Relaxed structures: WSi2

Films of WSi2 with (001) faces were cut to different thicknesses. Each has the bulk's composition, and bare surfaces. The in-plane lattice was held at the bulk's, and all atoms relaxed.

The (001) surface of WSi2 (I4/mmm), 3.9 Å film, relaxed in PBEsol (GPAW):
3
Lattice="3.2055 0 0 0 3.2055 0 0 0 15.5875" pbc="T T F"
Si 0 0 6.55
W 1.603 1.603 7.794
Si 0 0 9.038

The (001) surface of WSi2 (I4/mmm), 7.8 Å film, relaxed in PBEsol (GPAW):
6
Lattice="3.2055 0 0 0 3.2055 0 0 0 19.4971" pbc="T T F"
Si 0 0 6.564
W 1.603 1.603 7.827
Si 0 0 9.114
Si 1.603 1.603 10.383
W 0 0 11.67
Si 1.603 1.603 12.933

The (001) surface of WSi2 (I4/mmm), 11.7 Å film, relaxed in PBEsol (GPAW):
9
Lattice="3.2055 0 0 0 3.2055 0 0 0 23.4066" pbc="T T F"
Si 0 0 6.558
W 1.603 1.603 7.815
Si 0 0 9.092
Si 1.603 1.603 10.392
W 0 0 11.703
Si 1.603 1.603 13.015
Si 0 0 14.315
W 1.603 1.603 15.592
Si 0 0 16.848

The (001) surface of WSi2 (I4/mmm), 15.6 Å film, relaxed in PBEsol (GPAW):
12
Lattice="3.2055 0 0 0 3.2055 0 0 0 27.3161" pbc="T T F"
Si 0 0 6.555
W 1.603 1.603 7.815
Si 0 0 9.088
Si 1.603 1.603 10.383
W 0 0 11.698
Si 1.603 1.603 12.99
Si 0 0 14.326
W 1.603 1.603 15.618
Si 0 0 16.933
Si 1.603 1.603 18.228
W 0 0 19.501
Si 1.603 1.603 20.761
